Computed properties of ZnFeIr2 (Fm-3m)

This crystal was modelled from MgFeIr2 (Fm-3m) by replacing Mg by Zn.

We optimised the atoms and lattice with plane-wave PBEsol in VASP, keeping the symmetry. We then ran the hybrid HSE06 (VASP) and LDA (GPAW) on the result. For comparison we relaxed it with the machine-learned potential PET-OMat-S.

Computing times, on virtual CPUs of a shared Intel Xeon server
Method | k-points | One run
PBEsol (VASP) | 11×11×11 | not given
LDA (GPAW) | 11×11×11 | 6.5 min on 2 CPUs
HSE06 (VASP) | 10×10×10 | not given
PET-OMat-S | n/a | under 1 s on 1 CPU
PBEsol+DMFT (w2dynamics) | 18×18×18 | not given
One run is the wall time to compute the 4-atom cell from scratch, at fixed geometry with those k-points, plus any analysis of its bands, orbitals and charges, which differs between methods. HSE06 (VASP) takes its exact exchange from every second k-point along each axis. DMFT's k-points and times are for primitive cells, which can have fewer atoms, and one run covers its bands and all the iterations of its loop.

The Fermi velocity is from interpolated bands, which at times puts it 10 to 20% too low. HSE06 tends to make a metal's bands too wide and its moments too large, so a GGA is often nearer to measurement. The density of states is a broadened average over interpolated bands, and can be 20% or more from the value at the Fermi level itself. Bulk ZnFeIr2 was computed with parallel spins. At its relaxed geometry under PBEsol, one antiparallel start ends about 20 meV per magnetic atom higher, and no other order was tried.

The crystal is cubic, Fm-3m (No. 225), with a = 5.964 Å. Its sites are Zn 4a (0, 0, 0); Fe 4b (0, 0, 1/2); Ir 8c (1/4, 1/4, 1/4).

Property | Method and value
Formation energy (eV/atom) | PBEsol gives −0.067, PET-OMat-S gives −0.115
Spin moment per atom (μB) | PBEsol gives 1.03, HSE06 gives 1.07, LDA gives 1.01
Volume per atom (Å³) | PBEsol gives 13.26, PET-OMat-S gives 13.75
Bulk modulus (GPa) | PBEsol gives 259, PET-OMat-S gives 236
Density of states at E_F (states/eV per atom) | PBEsol gives 0.52, HSE06 gives 0.21, LDA gives 0.65
Shear modulus (GPa) | PBEsol gives 103, PET-OMat-S gives 96
Debye temperature from elasticity (K) | PBEsol gives 359, PET-OMat-S gives 349
Highest phonon at Γ (cm⁻¹) | PBEsol gives 229, PET-OMat-S gives 216
Mean Fermi velocity (10⁵ m/s) | PBEsol gives 4.1, LDA gives 3.5

It has no band gap in PBEsol, and the states at the Fermi level are mainly Ir d and Fe d. It has none in HSE06 either. Dynamical mean-field theory (PBEsol+DMFT in w2dynamics; U = 6.6 eV and J = 0.82 eV on Fe d) describes the paramagnet at 600 K. Such results depend on U and J. The paramagnet is a bad metal, in which d electrons of Fe scatter too strongly to form quasiparticles, so it has no mass enhancement. It has unscreened d moments of up to 2.8 μB.

At 0 K, PBEsol finds no imaginary vibration at the zone centre.